Relaxed structures: HfTiGe2O8

Biaxial strain was applied to HfTiGe2O8 in the (001) plane. Positive strain is tensile. The atoms and the rest of the lattice relaxed, so that the only stress is the imposed one.

HfTiGe2O8 (I-4), relaxed in r2SCAN (VASP):
{"group": "I-4", "cell": {"a": 4.779, "c": 10.379}, "sites": [["Ge", "2b", 0, 0, 0.5], ["Ge", "2d", 0, 0.5, 0.75], ["Hf", "2a", 0, 0, 0], ["O", "8g", 0.1782, 0.2681, 0.416], ["O", "8g", 0.1861, 0.7746, 0.8292], ["Ti", "2c", 0, 0.5, 0.25]]}

HfTiGe2O8 (I-4), relaxed in WC (GPAW):
{"group": "I-4", "cell": {"a": 4.793, "c": 10.355}, "sites": [["Ge", "2b", 0, 0, 0.5], ["Ge", "2d", 0, 0.5, 0.75], ["Hf", "2a", 0, 0, 0], ["O", "8g", 0.1794, 0.2682, 0.4136], ["O", "8g", 0.1888, 0.775, 0.8307], ["Ti", "2c", 0, 0.5, 0.25]]}

HfTiGe2O8 (I-4), relaxed in vdW-DF2 (VASP):
{"group": "I-4", "cell": {"a": 4.894, "c": 10.764}, "sites": [["Ge", "2b", 0, 0, 0.5], ["Ge", "2d", 0, 0.5, 0.75], ["Hf", "2a", 0, 0, 0], ["O", "8g", 0.1819, 0.268, 0.4178], ["O", "8g", 0.1887, 0.7777, 0.8276], ["Ti", "2c", 0, 0.5, 0.25]]}

HfTiGe2O8 (I-4), relaxed in rSCAN (VASP):
{"group": "I-4", "cell": {"a": 4.784, "c": 10.365}, "sites": [["Ge", "2b", 0, 0, 0.5], ["Ge", "2d", 0, 0.5, 0.75], ["Hf", "2a", 0, 0, 0], ["O", "8g", 0.1797, 0.2687, 0.4153], ["O", "8g", 0.1876, 0.775, 0.8299], ["Ti", "2c", 0, 0.5, 0.25]]}

HfTiGe2O8 (I-4), -1.6% biaxial strain in the (001) plane, relaxed in r2SCAN (VASP):
{"group": "I-4", "cell": {"a": 4.702, "c": 10.54}, "sites": [["Ge", "2b", 0, 0, 0.5], ["Ge", "2d", 0, 0.5, 0.75], ["Hf", "2a", 0, 0, 0], ["O", "8g", 0.1817, 0.2657, 0.4157], ["O", "8g", 0.1886, 0.7751, 0.8288], ["Ti", "2c", 0, 0.5, 0.25]]}

HfTiGe2O8 (I-4), -1.6% biaxial strain in the (001) plane, relaxed in PBEsol (VASP):
{"group": "I-4", "cell": {"a": 4.697, "c": 10.478}, "sites": [["Ge", "2b", 0, 0, 0.5], ["Ge", "2d", 0, 0.5, 0.75], ["Hf", "2a", 0, 0, 0], ["O", "8g", 0.1821, 0.2659, 0.4143], ["O", "8g", 0.1894, 0.7757, 0.83], ["Ti", "2c", 0, 0.5, 0.25]]}

HfTiGe2O8 (I-4), -1.6% biaxial strain in the (001) plane, relaxed in WC (GPAW):
{"group": "I-4", "cell": {"a": 4.716, "c": 10.508}, "sites": [["Ge", "2b", 0, 0, 0.5], ["Ge", "2d", 0, 0.5, 0.75], ["Hf", "2a", 0, 0, 0], ["O", "8g", 0.1829, 0.2656, 0.4131], ["O", "8g", 0.191, 0.7757, 0.8304], ["Ti", "2c", 0, 0.5, 0.25]]}

HfTiGe2O8 (I-4), -1.6% biaxial strain in the (001) plane, relaxed in rSCAN (VASP):
{"group": "I-4", "cell": {"a": 4.708, "c": 10.525}, "sites": [["Ge", "2b", 0, 0, 0.5], ["Ge", "2d", 0, 0.5, 0.75], ["Hf", "2a", 0, 0, 0], ["O", "8g", 0.1835, 0.2661, 0.4149], ["O", "8g", 0.1903, 0.7754, 0.8296], ["Ti", "2c", 0, 0.5, 0.25]]}

HfTiGe2O8 (I-4), -0.8% biaxial strain in the (001) plane, relaxed in r2SCAN (VASP):
{"group": "I-4", "cell": {"a": 4.74, "c": 10.457}, "sites": [["Ge", "2b", 0, 0, 0.5], ["Ge", "2d", 0, 0.5, 0.75], ["Hf", "2a", 0, 0, 0], ["O", "8g", 0.18, 0.2669, 0.4159], ["O", "8g", 0.1874, 0.7748, 0.829], ["Ti", "2c", 0, 0.5, 0.25]]}

HfTiGe2O8 (I-4), -0.8% biaxial strain in the (001) plane, relaxed in PBEsol (VASP):
{"group": "I-4", "cell": {"a": 4.735, "c": 10.4}, "sites": [["Ge", "2b", 0, 0, 0.5], ["Ge", "2d", 0, 0.5, 0.75], ["Hf", "2a", 0, 0, 0], ["O", "8g", 0.1806, 0.2671, 0.4145], ["O", "8g", 0.1884, 0.7754, 0.8301], ["Ti", "2c", 0, 0.5, 0.25]]}

HfTiGe2O8 (I-4), -0.8% biaxial strain in the (001) plane, relaxed in WC (GPAW):
{"group": "I-4", "cell": {"a": 4.754, "c": 10.429}, "sites": [["Ge", "2b", 0, 0, 0.5], ["Ge", "2d", 0, 0.5, 0.75], ["Hf", "2a", 0, 0, 0], ["O", "8g", 0.1812, 0.2669, 0.4133], ["O", "8g", 0.19, 0.7754, 0.8306], ["Ti", "2c", 0, 0.5, 0.25]]}

HfTiGe2O8 (I-4), -0.8% biaxial strain in the (001) plane, relaxed in rSCAN (VASP):
{"group": "I-4", "cell": {"a": 4.746, "c": 10.442}, "sites": [["Ge", "2b", 0, 0, 0.5], ["Ge", "2d", 0, 0.5, 0.75], ["Hf", "2a", 0, 0, 0], ["O", "8g", 0.1816, 0.2675, 0.4151], ["O", "8g", 0.1889, 0.7751, 0.8298], ["Ti", "2c", 0, 0.5, 0.25]]}

HfTiGe2O8 (I-4), +0.8% biaxial strain in the (001) plane, relaxed in r2SCAN (VASP):
{"group": "I-4", "cell": {"a": 4.817, "c": 10.305}, "sites": [["Ge", "2b", 0, 0, 0.5], ["Ge", "2d", 0, 0.5, 0.75], ["Hf", "2a", 0, 0, 0], ["O", "8g", 0.1763, 0.2694, 0.4162], ["O", "8g", 0.1845, 0.7745, 0.8294], ["Ti", "2c", 0, 0.5, 0.25]]}

HfTiGe2O8 (I-4), +0.8% biaxial strain in the (001) plane, relaxed in PBEsol (VASP):
{"group": "I-4", "cell": {"a": 4.812, "c": 10.257}, "sites": [["Ge", "2b", 0, 0, 0.5], ["Ge", "2d", 0, 0.5, 0.75], ["Hf", "2a", 0, 0, 0], ["O", "8g", 0.1772, 0.2696, 0.4149], ["O", "8g", 0.1859, 0.775, 0.8304], ["Ti", "2c", 0, 0.5, 0.25]]}

HfTiGe2O8 (I-4), +0.8% biaxial strain in the (001) plane, relaxed in WC (GPAW):
{"group": "I-4", "cell": {"a": 4.831, "c": 10.284}, "sites": [["Ge", "2b", 0, 0, 0.5], ["Ge", "2d", 0, 0.5, 0.75], ["Hf", "2a", 0, 0, 0], ["O", "8g", 0.1775, 0.2695, 0.4139], ["O", "8g", 0.1874, 0.7748, 0.8309], ["Ti", "2c", 0, 0.5, 0.25]]}

HfTiGe2O8 (I-4), +0.8% biaxial strain in the (001) plane, relaxed in rSCAN (VASP):
{"group": "I-4", "cell": {"a": 4.822, "c": 10.291}, "sites": [["Ge", "2b", 0, 0, 0.5], ["Ge", "2d", 0, 0.5, 0.75], ["Hf", "2a", 0, 0, 0], ["O", "8g", 0.1776, 0.27, 0.4155], ["O", "8g", 0.186, 0.7748, 0.8301], ["Ti", "2c", 0, 0.5, 0.25]]}

HfTiGe2O8 (I-4), +1.6% biaxial strain in the (001) plane, relaxed in r2SCAN (VASP):
{"group": "I-4", "cell": {"a": 4.855, "c": 10.236}, "sites": [["Ge", "2b", 0, 0, 0.5], ["Ge", "2d", 0, 0.5, 0.75], ["Hf", "2a", 0, 0, 0], ["O", "8g", 0.1742, 0.2706, 0.4163], ["O", "8g", 0.1828, 0.7743, 0.8296], ["Ti", "2c", 0, 0.5, 0.25]]}

HfTiGe2O8 (I-4), +1.6% biaxial strain in the (001) plane, relaxed in PBEsol (VASP):
{"group": "I-4", "cell": {"a": 4.85, "c": 10.19}, "sites": [["Ge", "2b", 0, 0, 0.5], ["Ge", "2d", 0, 0.5, 0.75], ["Hf", "2a", 0, 0, 0], ["O", "8g", 0.1752, 0.2709, 0.4151], ["O", "8g", 0.1844, 0.7748, 0.8305], ["Ti", "2c", 0, 0.5, 0.25]]}

HfTiGe2O8 (I-4), +1.6% biaxial strain in the (001) plane, relaxed in WC (GPAW):
{"group": "I-4", "cell": {"a": 4.869, "c": 10.217}, "sites": [["Ge", "2b", 0, 0, 0.5], ["Ge", "2d", 0, 0.5, 0.75], ["Hf", "2a", 0, 0, 0], ["O", "8g", 0.1755, 0.2709, 0.4141], ["O", "8g", 0.1859, 0.7746, 0.831], ["Ti", "2c", 0, 0.5, 0.25]]}

HfTiGe2O8 (I-4), +1.6% biaxial strain in the (001) plane, relaxed in vdW-DF2 (VASP):
{"group": "I-4", "cell": {"a": 4.972, "c": 10.601}, "sites": [["Ge", "2b", 0, 0, 0.5], ["Ge", "2d", 0, 0.5, 0.75], ["Hf", "2a", 0, 0, 0], ["O", "8g", 0.1777, 0.2709, 0.4178], ["O", "8g", 0.1853, 0.7775, 0.8282], ["Ti", "2c", 0, 0.5, 0.25]]}

HfTiGe2O8 (I-4), +1.6% biaxial strain in the (001) plane, relaxed in rSCAN (VASP):
{"group": "I-4", "cell": {"a": 4.861, "c": 10.22}, "sites": [["Ge", "2b", 0, 0, 0.5], ["Ge", "2d", 0, 0.5, 0.75], ["Hf", "2a", 0, 0, 0], ["O", "8g", 0.1754, 0.2713, 0.4156], ["O", "8g", 0.1842, 0.7747, 0.8303], ["Ti", "2c", 0, 0.5, 0.25]]}

HfTiGe2O8 (I-4), +1.6% biaxial strain in the (001) plane, other dimensions held, relaxed in r2SCAN (VASP):
{"group": "I-4", "cell": {"a": 4.855, "c": 10.38}, "sites": [["Ge", "2b", 0, 0, 0.5], ["Ge", "2d", 0, 0.5, 0.75], ["Hf", "2a", 0, 0, 0], ["O", "8g", 0.1762, 0.2696, 0.4173], ["O", "8g", 0.1841, 0.7749, 0.8286], ["Ti", "2c", 0, 0.5, 0.25]]}

HfTiGe2O8 (I-4), +1.6% biaxial strain in the (001) plane, other dimensions held, relaxed in PBEsol (VASP):
{"group": "I-4", "cell": {"a": 4.85, "c": 10.326}, "sites": [["Ge", "2b", 0, 0, 0.5], ["Ge", "2d", 0, 0.5, 0.75], ["Hf", "2a", 0, 0, 0], ["O", "8g", 0.177, 0.27, 0.416], ["O", "8g", 0.1853, 0.7756, 0.8296], ["Ti", "2c", 0, 0.5, 0.25]]}

HfTiGe2O8 (I-4), +1.6% biaxial strain in the (001) plane, other dimensions held, relaxed in WC (GPAW):
{"group": "I-4", "cell": {"a": 4.869, "c": 10.355}, "sites": [["Ge", "2b", 0, 0, 0.5], ["Ge", "2d", 0, 0.5, 0.75], ["Hf", "2a", 0, 0, 0], ["O", "8g", 0.1771, 0.27, 0.415], ["O", "8g", 0.1866, 0.7754, 0.83], ["Ti", "2c", 0, 0.5, 0.25]]}

HfTiGe2O8 (I-4), +1.6% biaxial strain in the (001) plane, other dimensions held, relaxed in rSCAN (VASP):
{"group": "I-4", "cell": {"a": 4.861, "c": 10.365}, "sites": [["Ge", "2b", 0, 0, 0.5], ["Ge", "2d", 0, 0.5, 0.75], ["Hf", "2a", 0, 0, 0], ["O", "8g", 0.1775, 0.2703, 0.4166], ["O", "8g", 0.1854, 0.7753, 0.8292], ["Ti", "2c", 0, 0.5, 0.25]]}
